Relaxed structures: SnBiSbTe4

One point defect at a time was put into SnBiSbTe4: Sb vacancy; Bi vacancy. The perfect cell has 28 atoms. Its lattice was held, and the atoms relaxed.

A neutral Sb vacancy in SnBiSbTe4 (R3m), 28-atom cell, relaxed in rev-vdW-DF2 (VASP):
{"group": "R3m", "cell": {"a": 8.808, "c": 41.734}, "sites": [["Bi", "3a", 0, 0, 0.0743], ["Bi", "9b", 0.0051, 0.5025, 0.0713], ["Sb", "9b", 0.0123, 0.5061, 0.9307], ["Sn", "3a", 0, 0, 0.5058], ["Sn", "9b", 0.0038, 0.5019, 0.5017], ["Te", "3a", 0, 0, 0.2126], ["Te", "3a", 0, 0, 0.3608], ["Te", "3a", 0, 0, 0.6351], ["Te", "3a", 0, 0, 0.7881], ["Te", "9b", 0.0076, 0.5038, 0.6328], ["Te", "9b", 0.1677, 0.3354, 0.1217], ["Te", "9b", 0.1677, 0.3355, 0.6964], ["Te", "9b", 0.1678, 0.3356, 0.5444]]}

A neutral Bi vacancy in SnBiSbTe4 (R3m), 28-atom cell, relaxed in rev-vdW-DF2 (VASP):
{"group": "R3m", "cell": {"a": 8.808, "c": 41.734}, "sites": [["Bi", "9b", 0.1718, 0.3435, 0.9024], ["Sb", "3a", 0, 0, 0.4241], ["Sb", "9b", 0.1689, 0.3378, 0.7621], ["Sn", "3a", 0, 0, 0.9954], ["Sn", "9b", 0.1687, 0.3374, 0.334], ["Te", "3a", 0, 0, 0.1382], ["Te", "3a", 0, 0, 0.2897], ["Te", "3a", 0, 0, 0.7144], ["Te", "3a", 0, 0, 0.863], ["Te", "9b", 0.0016, 0.5008, 0.7133], ["Te", "9b", 0.0017, 0.5009, 0.1342], ["Te", "9b", 0.0018, 0.5009, 0.2903], ["Te", "9b", 0.1736, 0.3471, 0.1977]]}
